Crystal record: Rh4AlGa3Ge2 (Cm)

Rh4AlGa3Ge2 was modelled from Co2Ga2Ge (P-3m1) by replacing Co by Rh, then replacing 25% of the Ga by Al in an ordered pattern.

How was it computed?
We optimised the atoms and lattice with plane-wave r2SCAN in VASP, keeping the symmetry. For comparison we relaxed it with the machine-learned potential PET-OMat-S.

Computing times, on virtual CPUs of a shared Intel Xeon server
Method | k-points | One run
r2SCAN (VASP) | 8×8×8 | not given
r2SCAN (GPAW) | 8×8×8 | 17 min on 8 CPUs
PET-OMat-S | n/a | under 1 s on 1 CPU
One run is the wall time to compute the 10-atom cell from scratch, at fixed geometry with those k-points, plus any analysis of its bands, orbitals and charges, which differs between methods.

The density of states is a broadened average over interpolated bands, and can be 20% or more from the value at the Fermi level itself.

What does the calculation predict?
Method | Formation energy (eV/atom) | Volume per atom (Å³) | Bulk modulus (GPa) | Density of states within 0.4 eV of E_F (states/eV per atom)
r2SCAN | −0.565 | 15.45 | n/a | 0.44
PET-OMat-S | −0.529 | 15.95 | 135 | n/a

It has no band gap in r2SCAN, and the states at the Fermi level are mainly Rh d.

What is known of its stability?
At 0 K, PET-OMat-S finds no imaginary vibration in a supercell of 80 atoms.

Where are the atoms?
The crystal is monoclinic (Cm). Its primitive cell in extended XYZ format, in Å:
10
Lattice="2.0665 3.5792 0 2.0674 -3.5797 -5.2221 -4.1331 0.0001 -5.2216" pbc="T T T"
Rh 2.062 -1.191 -4.412
Rh 0.006 2.383 -4.453
Rh -2.074 1.197 -6.01
Rh 0.006 -2.39 -6.007
Al -2.072 -1.19 -7.118
Ga 0.005 2.383 -1.936
Ga 2.079 1.186 -3.291
Ga -0.01 -2.381 -8.517
Ge 0.006 -0.003 -10.426
Ge -0.005 0.003 -5.27